Relaxed structures: Ag

The outermost plane of Ag on both faces of a (311) film of Ag was replaced by Al, Pd or Pt. The film has 8 atoms in its cell. They relaxed, at the in-plane lattice that an earlier step gave it.

A (311) film of Ag, about 10 Å thick, relaxed in PBEsol (our DFT code):
8
Lattice="2.8655 0 0 -1.4328 4.752 0 0 0 21.5502" pbc="T T F"
Ag 0 2.612 6.604
Ag 1.433 0.445 7.679
Ag 1.433 3.06 8.955
Ag 0 0.875 10.163
Ag 0 3.445 11.387
Ag 1.433 1.26 12.596
Ag 1.433 3.875 13.871
Ag 0 1.707 14.946

A (311) film of Ag, about 10 Å thick, relaxed in r2SCAN (VASP):
8
Lattice="2.8655 0 0 -1.4328 4.752 0 0 0 21.5502" pbc="T T F"
Ag 0 2.665 6.473
Ag 1.433 0.485 7.594
Ag 1.433 3.081 8.896
Ag 0 0.883 10.153
Ag 0 3.437 11.398
Ag 1.433 1.239 12.654
Ag 1.433 3.835 13.956
Ag 0 1.655 15.078

A (311) film of Ag, about 10 Å thick, with Al for the outermost Ag, relaxed in PBEsol (our DFT code):
8
Lattice="2.8655 0 0 -1.4328 4.752 0 0 0 21.3423" pbc="T T F"
Al 0 2.214 6.844
Ag 1.433 0.092 7.305
Ag 1.433 3.01 8.963
Ag 0 0.824 9.939
Ag 0 3.496 11.403
Ag 1.433 1.31 12.38
Ag 1.433 4.228 14.037
Al 0 2.106 14.498

A (311) film of Ag, about 10 Å thick, with Al for the outermost Ag, relaxed in r2SCAN (VASP):
8
Lattice="2.8655 0 0 -1.4328 4.752 0 0 0 21.3423" pbc="T T F"
Al 0 2.315 6.693
Ag 1.433 0.184 7.22
Ag 1.433 3.032 8.872
Ag 0 0.846 9.958
Ag 0 3.474 11.384
Ag 1.433 1.288 12.47
Ag 1.433 4.136 14.122
Al 0 2.005 14.649

A (311) film of Ag, about 10 Å thick, with Pd for the outermost Ag, relaxed in PBEsol (our DFT code):
8
Lattice="2.8655 0 0 -1.4328 4.752 0 0 0 21.3423" pbc="T T F"
Pd 0 2.509 6.672
Ag 1.433 0.353 7.528
Ag 1.433 3.028 8.91
Ag 0 0.854 10.017
Ag 0 3.466 11.325
Ag 1.433 1.292 12.433
Ag 1.433 3.967 13.814
Pd 0 1.811 14.671

A (311) film of Ag, about 10 Å thick, with Pd for the outermost Ag, relaxed in r2SCAN (VASP):
8
Lattice="2.8655 0 0 -1.4328 4.752 0 0 0 21.3423" pbc="T T F"
Pd 0 2.589 6.535
Ag 1.433 0.422 7.445
Ag 1.433 3.054 8.83
Ag 0 0.868 10.026
Ag 0 3.452 11.317
Ag 1.433 1.266 12.512
Ag 1.433 3.898 13.897
Pd 0 1.731 14.807

A (311) film of Ag, about 10 Å thick, with Pt for the outermost Ag, relaxed in PBEsol (our DFT code):
8
Lattice="2.8655 0 0 -1.4328 4.752 0 0 0 21.3423" pbc="T T F"
Pt 0 2.494 6.688
Ag 1.433 0.324 7.461
Ag 1.433 3.031 8.934
Ag 0 0.846 10.009
Ag 0 3.474 11.334
Ag 1.433 1.289 12.409
Ag 1.433 3.996 13.881
Pt 0 1.826 14.654

A (311) film of Ag, about 10 Å thick, with Pt for the outermost Ag, relaxed in r2SCAN (VASP):
8
Lattice="2.8655 0 0 -1.4328 4.752 0 0 0 21.3423" pbc="T T F"
Pt 0 2.588 6.55
Ag 1.433 0.408 7.374
Ag 1.433 3.059 8.849
Ag 0 0.864 10.025
Ag 0 3.456 11.317
Ag 1.433 1.261 12.494
Ag 1.433 3.912 13.968
Pt 0 1.732 14.792
